Computed properties of LiLaZn4Ge4 (P4mm)

This crystal was built from LiLaAu4Ge4 (P4mm; itself made from LaPt2Ge2 by substitution) by replacing Au by Zn.

We optimised the atoms and lattice with plane-wave PBEsol in VASP, keeping the symmetry. For comparison we relaxed it with the machine-learned potential MACE-MPA-0.

Computing times, on virtual CPUs of a shared server
Method | k-points | One run
PBEsol (VASP) | 8×8×3 | 3.5 min on 2 CPUs
r2SCAN (VASP) | 8×8×3 | 8.6 min on 2 CPUs
MACE-MPA-0 | n/a | under 1 s on 1 CPU
One run is the wall time to compute the 10-atom cell from scratch, at fixed geometry with those k-points, plus any analysis of its bands, orbitals and charges, which differs between methods.

The density of states is a broadened average over interpolated bands, and can be 20% or more from the value at the Fermi level itself.

The crystal is tetragonal (P4mm). Its primitive cell in POSCAR format:
LiLaZn4Ge4
1.0
4.2314 0 0
0 4.2314 0
0 0 10.5056
Li Ge La Zn
1 4 1 4
Direct
0.5 0.5 0.7633
0.5 0 0.5007
0 0.5 0.5007
0 0 0.8651
0.5 0.5 0.1371
0 0 0.2427
0.5 0 0.9927
0 0.5 0.9927
0 0 0.6385
0.5 0.5 0.3664

Method | Formation energy (eV/atom) | Volume per atom (Å³) | Density of states at E_F (states/eV per atom)
PBEsol | −0.286 | 18.81 | 0.19
MACE-MPA-0 | −0.258 | 19.71 | n/a

It has no band gap in PBEsol.

At 0 K, MACE-MPA-0 finds it unstable, with imaginary vibration at the zone centre (down to 30i cm⁻¹).